Relaxed structures: PtPbBi6I12

In PtPbBi6I12, one I atom in 24 (3-fold site) was replaced by Br or Te. All runs used one cell of 40 atoms, in which the atoms and the lattice relaxed.

PtPbBi6I12 (R-3), relaxed in r2SCAN+rVV10:
{"group": "R-3", "cell": {"a": 15.95, "c": 11.003}, "sites": [["Bi", "18f", 0.0549, 0.8945, 0.3594], ["I", "18f", 0.0323, 0.4283, 0.1723], ["I", "18f", 0.062, 0.8753, 0.83], ["Pb", "3a", 0, 0, 0], ["Pt", "3b", 0, 0, 0.5]]}

Br substituting for I (3-fold site) in PtPbBi6I12 (R-3), 1 in 24, relaxed in r2SCAN+D3(BJ):
40
Lattice="7.9829 -4.6164 7.3481 -7.9968 -4.6297 7.3547 -0.0046 -9.2272 -7.3397" pbc="T T T"
Bi 1.714 -10.688 -3.384
Bi -2.127 -9.996 -3.381
Bi 0.382 -7.017 -3.391
I -2.893 -12.515 -1.774
I 4.296 -10.082 -1.779
Pt -0.005 -9.231 -1.832
I -1.431 -5.081 -1.788
Bi -0.394 -11.449 -0.278
Bi 2.118 -8.467 -0.286
Bi -1.728 -7.774 -0.286
Pb 7.916 -13.799 0.04
I 2.011 -10.947 1.79
I -2.48 -10.095 1.803
I 0.488 -6.655 1.802
I -1.437 -14.312 1.894
I -5.534 -13.001 1.877
I 5.118 -7.939 1.883
I -3.698 -5.477 1.928
I -0.497 -2.575 1.861
Br 6.127 -12.276 2.003
Pb 0.008 -9.241 3.674
I 3.679 -12.975 5.438
I -5.136 -10.558 5.441
I 1.4 -4.163 5.44
I 0.453 -15.874 5.486
I -1.994 -7.537 5.547
I -6.052 -6.296 5.528
I 5.478 -5.463 5.461
I -0.491 -11.816 5.552
I 2.475 -8.38 5.564
Bi -2.13 -10.015 7.639
Bi 0.388 -7.022 7.639
Bi 1.715 -10.696 7.655
I -4.32 -8.399 9.119
I 2.876 -5.935 9.132
I 1.407 -13.387 9.154
Pt -0.016 -9.239 9.193
Bi -0.42 -11.453 10.749
Bi 2.096 -8.467 10.75
Bi -1.746 -7.78 10.729

Br substituting for I (3-fold site) in PtPbBi6I12 (R-3), 1 in 24, relaxed in rVV10:
40
Lattice="7.9742 -4.6135 7.3662 -8.0015 -4.6325 7.3838 -0.0029 -9.2278 -7.3636" pbc="T T T"
Bi 1.763 -10.687 -3.421
Bi -2.159 -10.043 -3.413
Bi 0.348 -6.97 -3.426
I 4.371 -10.062 -1.759
Pt -0.007 -9.231 -1.837
I -1.488 -5.021 -1.759
I -2.914 -12.594 -1.748
Bi -0.364 -11.495 -0.252
Bi 2.145 -8.42 -0.263
Bi -1.782 -7.773 -0.259
Pb 7.901 -13.79 0.036
I 2.084 -10.971 1.827
I -2.535 -10.14 1.839
I 0.475 -6.588 1.843
I -0.494 -2.639 1.835
I -1.502 -14.255 1.925
I -5.49 -12.956 1.86
I 5.103 -8.026 1.91
Br 6.041 -12.247 1.971
I -3.621 -5.462 1.967
Pb 0.008 -9.245 3.683
I 3.591 -12.991 5.422
I -5.127 -10.48 5.435
I 1.449 -4.221 5.426
I 0.435 -15.809 5.537
I -0.491 -11.883 5.535
I -2.066 -7.52 5.529
I 5.42 -5.504 5.504
I 2.521 -8.336 5.55
I -5.991 -6.317 5.587
Bi -2.167 -10.065 7.639
Bi 0.353 -6.977 7.636
Bi 1.758 -10.698 7.653
I -4.407 -8.422 9.122
I 2.888 -5.855 9.131
I 1.454 -13.446 9.152
Pt -0.025 -9.24 9.221
Bi -0.401 -11.5 10.81
Bi 2.114 -8.421 10.808
Bi -1.808 -7.779 10.786

Br substituting for I (3-fold site) in PtPbBi6I12 (R-3), 1 in 24, relaxed in r2SCAN+rVV10:
40
Lattice="7.9522 -4.5987 7.3202 -7.9701 -4.6143 7.3297 -0.0046 -9.1944 -7.3134" pbc="T T T"
Bi 1.713 -10.648 -3.376
Bi -2.124 -9.967 -3.372
Bi 0.373 -6.986 -3.382
I -2.892 -12.483 -1.76
I 4.294 -10.048 -1.767
Pt -0.006 -9.198 -1.826
I -1.431 -5.049 -1.771
Bi -0.388 -11.414 -0.273
Bi 2.113 -8.43 -0.282
Bi -1.729 -7.747 -0.28
Pb 7.882 -13.746 0.039
I 2.017 -10.914 1.789
I -2.483 -10.067 1.802
I 0.485 -6.618 1.802
I -0.497 -2.578 1.848
I -1.441 -14.248 1.893
I -5.508 -12.947 1.866
I 5.093 -7.924 1.881
I -3.671 -5.46 1.929
Br 6.085 -12.224 1.99
Pb 0.008 -9.21 3.66
I 3.649 -12.925 5.411
I -5.114 -10.509 5.415
I 5.446 -5.45 5.444
I 1.399 -4.161 5.412
I 0.448 -15.804 5.471
I -0.491 -11.788 5.526
I 2.476 -8.343 5.538
I -2.001 -7.506 5.52
I -6.02 -6.278 5.517
Bi 1.713 -10.657 7.623
Bi -2.128 -9.987 7.607
Bi 0.379 -6.992 7.607
I 1.406 -13.352 9.114
I -4.322 -8.368 9.08
I 2.871 -5.902 9.092
Pt -0.019 -9.206 9.159
Bi -0.416 -11.418 10.714
Bi 2.089 -8.43 10.715
Bi -1.749 -7.753 10.694

Te substituting for I (3-fold site) in PtPbBi6I12 (R-3), 1 in 24, relaxed in r2SCAN+D3(BJ):
40
Lattice="7.9708 -4.5923 7.3296 -7.9689 -4.5743 7.3386 0.0146 -9.215 -7.3645" pbc="T T T"
Bi 0.325 -7.003 -3.552
Bi -2.14 -9.81 -3.541
Bi 1.702 -10.695 -3.404
Pt -0.004 -9.193 -1.893
I 4.296 -10.188 -1.771
I -1.305 -5.001 -1.814
I -2.976 -12.482 -1.744
Bi -0.497 -11.425 -0.369
Bi 2.161 -8.438 -0.361
Bi -1.685 -7.703 -0.345
Pb 7.903 -13.729 0.066
I 1.939 -10.945 1.772
I -2.479 -10.002 1.774
I 0.552 -6.64 1.764
I -1.291 -14.195 1.86
I -5.44 -12.98 1.862
Te 6.038 -12.08 1.89
I 5.011 -7.858 1.876
I -3.653 -5.509 1.88
I -0.531 -2.579 1.884
Pb 0.027 -9.211 3.636
I 0.574 -15.813 5.416
I 3.686 -12.837 5.407
I -6.003 -6.363 5.392
I 5.478 -5.411 5.438
I -4.943 -10.557 5.455
I 1.294 -4.192 5.453
I -0.529 -11.756 5.569
I 2.505 -8.374 5.559
I -1.918 -7.442 5.574
Bi 1.714 -10.687 7.645
Bi -2.146 -9.912 7.639
Bi 0.48 -6.954 7.657
I 1.354 -13.378 9.127
I -4.271 -8.245 9.119
I 2.986 -5.935 9.117
Pt 0.023 -9.181 9.183
Bi -0.439 -11.406 10.713
Bi 2.185 -8.476 10.742
Bi -1.675 -7.668 10.71

Te substituting for I (3-fold site) in PtPbBi6I12 (R-3), 1 in 24, relaxed in rVV10:
40
Lattice="7.9774 -4.5953 7.3503 -7.9923 -4.6015 7.3624 0.0021 -9.2477 -7.3882" pbc="T T T"
Bi -2.183 -9.877 -3.583
Bi 0.29 -6.988 -3.589
Bi 1.74 -10.729 -3.442
Pt -0.015 -9.225 -1.896
I -1.357 -4.971 -1.778
I -3.018 -12.579 -1.734
I 4.362 -10.214 -1.741
Bi -0.487 -11.502 -0.341
Bi 2.179 -8.429 -0.334
Bi -1.746 -7.733 -0.314
Pb 7.896 -13.762 0.04
I -5.424 -12.998 1.83
I 1.993 -11.007 1.802
I -2.548 -10.079 1.818
I 0.533 -6.604 1.809
I -1.37 -14.194 1.889
Te 5.964 -12.084 1.858
I 4.992 -7.944 1.902
I -3.594 -5.517 1.911
I -0.518 -2.642 1.852
Pb 0.013 -9.245 3.656
I 3.601 -12.895 5.406
I -4.955 -10.546 5.435
I 1.34 -4.253 5.438
I 0.54 -15.8 5.458
I 2.548 -8.366 5.543
I -5.968 -6.415 5.455
I 5.422 -5.454 5.481
I -0.54 -11.861 5.555
I -2 -7.451 5.553
Bi 1.747 -10.726 7.647
Bi -2.194 -9.985 7.637
Bi 0.442 -6.943 7.65
I 1.398 -13.467 9.138
I -4.369 -8.29 9.117
I 2.994 -5.894 9.117
Pt 0.005 -9.212 9.21
Bi -0.44 -11.479 10.772
Bi 2.2 -8.466 10.799
Bi -1.742 -7.687 10.76

Te substituting for I (3-fold site) in PtPbBi6I12 (R-3), 1 in 24, relaxed in r2SCAN+rVV10:
40
Lattice="7.9425 -4.5754 7.3071 -7.9455 -4.566 7.3162 0.0096 -9.1847 -7.3389" pbc="T T T"
Bi -2.14 -9.781 -3.53
Bi 0.316 -6.976 -3.541
Bi 1.698 -10.663 -3.391
Pt -0.007 -9.164 -1.884
I 4.291 -10.159 -1.756
I -1.31 -4.973 -1.799
I -2.978 -12.45 -1.734
Bi -0.495 -11.393 -0.36
Bi 2.152 -8.409 -0.353
Bi -1.69 -7.677 -0.34
Pb 7.872 -13.683 0.068
I 1.939 -10.918 1.771
I -2.487 -9.976 1.774
I 0.545 -6.607 1.766
I -1.298 -14.141 1.865
I -5.419 -12.94 1.856
Te 6 -12.031 1.881
I 4.985 -7.835 1.878
I -3.632 -5.504 1.882
I -0.53 -2.582 1.874
Pb 0.02 -9.183 3.626
I 0.564 -15.754 5.409
I 3.653 -12.791 5.388
I -4.929 -10.521 5.433
I -5.976 -6.355 5.388
I 5.447 -5.397 5.428
I 1.296 -4.191 5.431
I -0.534 -11.732 5.546
I 2.501 -8.344 5.535
I -1.929 -7.414 5.549
Bi 1.708 -10.654 7.618
Bi -2.145 -9.884 7.611
Bi 0.468 -6.933 7.625
I 1.348 -13.348 9.095
I -4.275 -8.214 9.084
I 2.979 -5.916 9.081
Pt 0.017 -9.154 9.155
Bi -0.438 -11.374 10.689
Bi 2.173 -8.451 10.715
Bi -1.679 -7.648 10.682
